Relaxed structures: ZnTe

The amount of As in ZnTe was varied, by putting it in place of one Te atom in cells of 24 and 12 atoms. In each cell the atoms and the lattice relaxed.

As substituting for Te in ZnTe (P6422), 8.33% As, relaxed in r2SCAN (VASP):
{"group": "C222", "cell": {"a": 8.594, "b": 14.808, "c": 9.556}, "sites": [["As", "2b", 0, 0.5, 0], ["Te", "2a", 0, 0, 0], ["Te", "4k", 0.25, 0.25, 0.0013], ["Te", "8l", 0.1218, 0.3748, 0.6692], ["Te", "8l", 0.1286, 0.1239, 0.3316], ["Zn", "2c", 0, 0.5, 0.5], ["Zn", "2d", 0, 0, 0.5], ["Zn", "4k", 0.25, 0.25, 0.5003], ["Zn", "8l", 0.1252, 0.1261, 0.8321], ["Zn", "8l", 0.1262, 0.3887, 0.1513]]}

As substituting for Te in ZnTe (P6422), 8.33% As, relaxed in PBEsol (VASP):
{"group": "C222", "cell": {"a": 8.527, "b": 14.7, "c": 9.419}, "sites": [["As", "2b", 0, 0.5, 0], ["Te", "2a", 0, 0, 0], ["Te", "4k", 0.25, 0.25, 0.0017], ["Te", "8l", 0.1207, 0.3745, 0.6699], ["Te", "8l", 0.129, 0.1239, 0.332], ["Zn", "2c", 0, 0.5, 0.5], ["Zn", "2d", 0, 0, 0.5], ["Zn", "4k", 0.25, 0.25, 0.5012], ["Zn", "8l", 0.1249, 0.1263, 0.8314], ["Zn", "8l", 0.1276, 0.3886, 0.1512]]}

As substituting for Te in ZnTe (P6422), 16.7% As, relaxed in r2SCAN (VASP):
12
Lattice="2.0917 -3.6856 0 2.146 3.7169 0 0 0 19.0031" pbc="T T T"
Zn 1.046 -1.843 0.059
Te 2.119 0.016 1.67
Zn 1.073 1.858 3.327
Te 1.046 -1.843 4.936
Zn 2.119 0.016 6.627
As 1.073 1.858 7.918
Zn 1.046 -1.843 9.209
Te 2.119 0.016 10.9
Zn 1.073 1.858 12.509
Te 1.046 -1.843 14.166
Zn 2.119 0.016 15.777
Te 1.073 1.858 17.42

As substituting for Te in ZnTe (P6422), 16.7% As, relaxed in PBEsol (VASP):
12
Lattice="2.0776 -3.6592 0 2.1302 3.6895 0 0 0 18.734" pbc="T T T"
Zn 1.039 -1.83 0.058
Te 2.104 0.015 1.647
Zn 1.065 1.845 3.28
Te 1.039 -1.83 4.874
Zn 2.104 0.015 6.53
As 1.065 1.845 7.806
Zn 1.039 -1.83 9.082
Te 2.104 0.015 10.738
Zn 1.065 1.845 12.332
Te 1.039 -1.83 13.964
Zn 2.104 0.015 15.554
Te 1.065 1.845 17.173

As substituting for Te in ZnTe (P6422), 16.7% As, relaxed in PBEsol+D3(BJ) (GPAW):
12
Lattice="2.0529 -3.5976 0 2.0892 3.6186 0 0 0 18.5088" pbc="T T T"
Zn 1.026 -1.799 0.054
Te 2.071 0.01 1.627
Zn 1.045 1.809 3.235
Te 1.026 -1.799 4.809
Zn 2.071 0.01 6.44
As 1.045 1.809 7.712
Zn 1.026 -1.799 8.984
Te 2.071 0.01 10.615
Zn 1.045 1.809 12.189
Te 1.026 -1.799 13.797
Zn 2.071 0.01 15.37
Te 1.045 1.809 16.966
